Relaxed structures: Pb2TeSe6

In Pb2TeSe6, a fraction x of the Pb atoms was replaced by Zr. Every composition used one cell of 9 atoms with 2 of these sites, and the atoms and the lattice relaxed.

Pb2TeSe6 (C2/m), relaxed in PBEsol:
{"group": "C2/m", "cell": {"a": 13.635, "b": 4.013, "c": 8.843, "beta": 90.28}, "sites": [["Pb", "4i", 0.1536, 0.5, 0.6652], ["Se", "4i", 0.0658, 0.5, 0.2199], ["Se", "4i", 0.1207, 0, 0.3881], ["Se", "4i", 0.1881, 0, 0.8787], ["Te", "2a", 0, 0, 0]]}

Pb2TeSe6 (C2/m), relaxed in r2SCAN:
{"group": "C2/m", "cell": {"a": 13.938, "b": 4.032, "c": 9.137, "beta": 90.71}, "sites": [["Pb", "4i", 0.1498, 0.5, 0.6674], ["Se", "4i", 0.069, 0.5, 0.2164], ["Se", "4i", 0.1246, 0, 0.3778], ["Se", "4i", 0.1809, 0, 0.8734], ["Te", "2a", 0, 0, 0]]}

ZrPbTeSe6 (Cm), relaxed in r2SCAN:
{"group": "Cm", "cell": {"a": 14.587, "b": 3.906, "c": 9.32, "beta": 104.22}, "sites": [["Pb", "2a", 0.3346, 0, 0.658], ["Se", "2a", 0.0364, 0.5, 0.8029], ["Se", "2a", 0.1344, 0, 0.5282], ["Se", "2a", 0.1942, 0, 0.1578], ["Se", "2a", 0.312, 0.5, 0.8668], ["Se", "2a", 0.3519, 0.5, 0.4514], ["Se", "2a", 0.4744, 0, 0.1985], ["Te", "2a", 0.0052, 0, 0.9962], ["Zr", "2a", 0.157, 0.5, 0.3402]]}

Zr2TeSe6 (C2/m), relaxed in PBEsol:
{"group": "C2/m", "cell": {"a": 13.864, "b": 3.793, "c": 9.044, "beta": 103.89}, "sites": [["Se", "4i", 0.027, 0.5, 0.79], ["Se", "4i", 0.1357, 0, 0.5322], ["Se", "4i", 0.1995, 0, 0.1451], ["Te", "2a", 0, 0, 0], ["Zr", "4i", 0.17, 0.5, 0.34]]}

Zr2TeSe6 (C2/m), relaxed in r2SCAN:
{"group": "C2/m", "cell": {"a": 14.463, "b": 3.857, "c": 9.335, "beta": 105.77}, "sites": [["Se", "4i", 0.0227, 0.5, 0.7964], ["Se", "4i", 0.1411, 0, 0.5261], ["Se", "4i", 0.1946, 0, 0.1486], ["Te", "2a", 0, 0, 0], ["Zr", "4i", 0.1694, 0.5, 0.3384]]}
